Relaxed structures: Cs2CaCd2Se4

In Cs2CaCd2Se4, every Se atom was replaced by S or Te. Each began in the structure of Cs2CaCd2Se4, and the atoms and the lattice relaxed within its symmetry.

Cs2CaCd2Se4 (C2/m), relaxed in r2SCAN (our DFT code):
{"group": "C2/m", "cell": {"a": 16.564, "b": 4.385, "c": 8.457, "beta": 107.96}, "sites": [["Ca", "2a", 0, 0, 0], ["Cd", "4i", 0.1689, 0.5, 0.9758], ["Cs", "4i", 0.1262, 0, 0.5467], ["Se", "4i", 0.0162, 0.5, 0.7723], ["Se", "4i", 0.2026, 0, 0.1716]]}

Cs2CaCd2Se4 (C2/m), relaxed in PBEsol (our DFT code):
{"group": "C2/m", "cell": {"a": 16.27, "b": 4.329, "c": 8.314, "beta": 107.91}, "sites": [["Ca", "2a", 0, 0, 0], ["Cd", "4i", 0.1686, 0.5, 0.9759], ["Cs", "4i", 0.1261, 0, 0.5498], ["Se", "4i", 0.0145, 0.5, 0.7685], ["Se", "4i", 0.2026, 0, 0.1753]]}

Cs2CaCd2Se4 (C2/m), relaxed in BEEF-vdW (VASP):
{"group": "C2/m", "cell": {"a": 16.919, "b": 4.45, "c": 8.585, "beta": 107.87}, "sites": [["Ca", "2a", 0, 0, 0], ["Cd", "4i", 0.1689, 0.5, 0.9762], ["Cs", "4i", 0.1267, 0, 0.5467], ["Se", "4i", 0.0165, 0.5, 0.7739], ["Se", "4i", 0.2032, 0, 0.1743]]}

Cs2CaCd2Se4 (C2/m), relaxed in r2SCAN+D3(BJ)-ATM (our DFT code):
{"group": "C2/m", "cell": {"a": 16.415, "b": 4.359, "c": 8.403, "beta": 107.89}, "sites": [["Ca", "2a", 0, 0, 0], ["Cd", "4i", 0.1687, 0.5, 0.9756], ["Cs", "4i", 0.1267, 0, 0.547], ["Se", "4i", 0.0154, 0.5, 0.7706], ["Se", "4i", 0.2024, 0, 0.1733]]}

Cs2CaCd2Se4 (C2/m), relaxed in WC (SIESTA):
{"group": "C2/m", "cell": {"a": 16.32, "b": 4.347, "c": 8.309, "beta": 107.69}, "sites": [["Ca", "2a", 0, 0, 0], ["Cd", "4i", 0.1684, 0.5, 0.975], ["Cs", "4i", 0.1264, 0, 0.5532], ["Se", "4i", 0.0132, 0.5, 0.7666], ["Se", "4i", 0.2021, 0, 0.1776]]}

Cs2CaCd2S4 (C2/m), relaxed in BEEF-vdW (VASP):
{"group": "C2/m", "cell": {"a": 16.379, "b": 4.286, "c": 8.246, "beta": 107.78}, "sites": [["Ca", "2a", 0, 0, 0], ["Cd", "4i", 0.1684, 0.5, 0.9774], ["Cs", "4i", 0.1268, 0, 0.5409], ["S", "4i", 0.0183, 0.5, 0.7786], ["S", "4i", 0.2035, 0, 0.1695]]}

Cs2CaCd2S4 (C2/m), relaxed in WC (SIESTA):
{"group": "C2/m", "cell": {"a": 15.857, "b": 4.198, "c": 7.996, "beta": 107.69}, "sites": [["Ca", "2a", 0, 0, 0], ["Cd", "4i", 0.1679, 0.5, 0.9767], ["Cs", "4i", 0.1263, 0, 0.547], ["S", "4i", 0.0155, 0.5, 0.7715], ["S", "4i", 0.2028, 0, 0.1726]]}

Cs2CaCd2Te4 (C2/m), relaxed in BEEF-vdW (VASP):
{"group": "C2/m", "cell": {"a": 17.855, "b": 4.725, "c": 9.139, "beta": 108.1}, "sites": [["Ca", "2a", 0, 0, 0], ["Cd", "4i", 0.1692, 0.5, 0.9746], ["Cs", "4i", 0.1268, 0, 0.5545], ["Te", "4i", 0.0144, 0.5, 0.7686], ["Te", "4i", 0.2026, 0, 0.1777]]}

Cs2CaCd2Te4 (C2/m), relaxed in r2SCAN+D3(BJ)-ATM (our DFT code):
{"group": "C2/m", "cell": {"a": 17.359, "b": 4.624, "c": 8.947, "beta": 108.15}, "sites": [["Ca", "2a", 0, 0, 0], ["Cd", "4i", 0.1693, 0.5, 0.9749], ["Cs", "4i", 0.1265, 0, 0.5534], ["Te", "4i", 0.0138, 0.5, 0.7655], ["Te", "4i", 0.2025, 0, 0.178]]}

Cs2CaCd2Te4 (C2/m), relaxed in WC (SIESTA):
{"group": "C2/m", "cell": {"a": 17.164, "b": 4.599, "c": 8.826, "beta": 107.82}, "sites": [["Ca", "2a", 0, 0, 0], ["Cd", "4i", 0.1684, 0.5, 0.9732], ["Cs", "4i", 0.127, 0, 0.5616], ["Te", "4i", 0.0106, 0.5, 0.761], ["Te", "4i", 0.2015, 0, 0.1808]]}

Cs2CaCd2S4 (C2/m), held on the lattice of Cs2CaCd2Se4, relaxed in r2SCAN (our DFT code):
{"group": "C2/m", "cell": {"a": 16.563, "b": 4.385, "c": 8.456, "beta": 107.95}, "sites": [["Ca", "2a", 0, 0, 0], ["Cd", "4i", 0.1692, 0.5, 0.9777], ["Cs", "4i", 0.1248, 0, 0.546], ["S", "4i", 0.0208, 0.5, 0.7861], ["S", "4i", 0.2028, 0, 0.1559]]}

Cs2CaCd2S4 (C2/m), held on the lattice of Cs2CaCd2Se4, relaxed in PBEsol (our DFT code):
{"group": "C2/m", "cell": {"a": 16.27, "b": 4.329, "c": 8.314, "beta": 107.91}, "sites": [["Ca", "2a", 0, 0, 0], ["Cd", "4i", 0.1688, 0.5, 0.978], ["Cs", "4i", 0.1246, 0, 0.5487], ["S", "4i", 0.0193, 0.5, 0.7826], ["S", "4i", 0.2029, 0, 0.159]]}

Cs2CaCd2S4 (C2/m), held on the lattice of Cs2CaCd2Se4, relaxed in BEEF-vdW (VASP):
{"group": "C2/m", "cell": {"a": 16.919, "b": 4.451, "c": 8.585, "beta": 107.87}, "sites": [["Ca", "2a", 0, 0, 0], ["Cd", "4i", 0.1692, 0.5, 0.9786], ["Cs", "4i", 0.1261, 0, 0.546], ["S", "4i", 0.0216, 0.5, 0.7891], ["S", "4i", 0.2038, 0, 0.1588]]}

Cs2CaCd2S4 (C2/m), held on the lattice of Cs2CaCd2Se4, relaxed in WC (SIESTA):
{"group": "C2/m", "cell": {"a": 16.321, "b": 4.347, "c": 8.309, "beta": 107.68}, "sites": [["Ca", "2a", 0, 0, 0], ["Cd", "4i", 0.1686, 0.5, 0.9777], ["Cs", "4i", 0.1251, 0, 0.5532], ["S", "4i", 0.0186, 0.5, 0.781], ["S", "4i", 0.2027, 0, 0.1613]]}
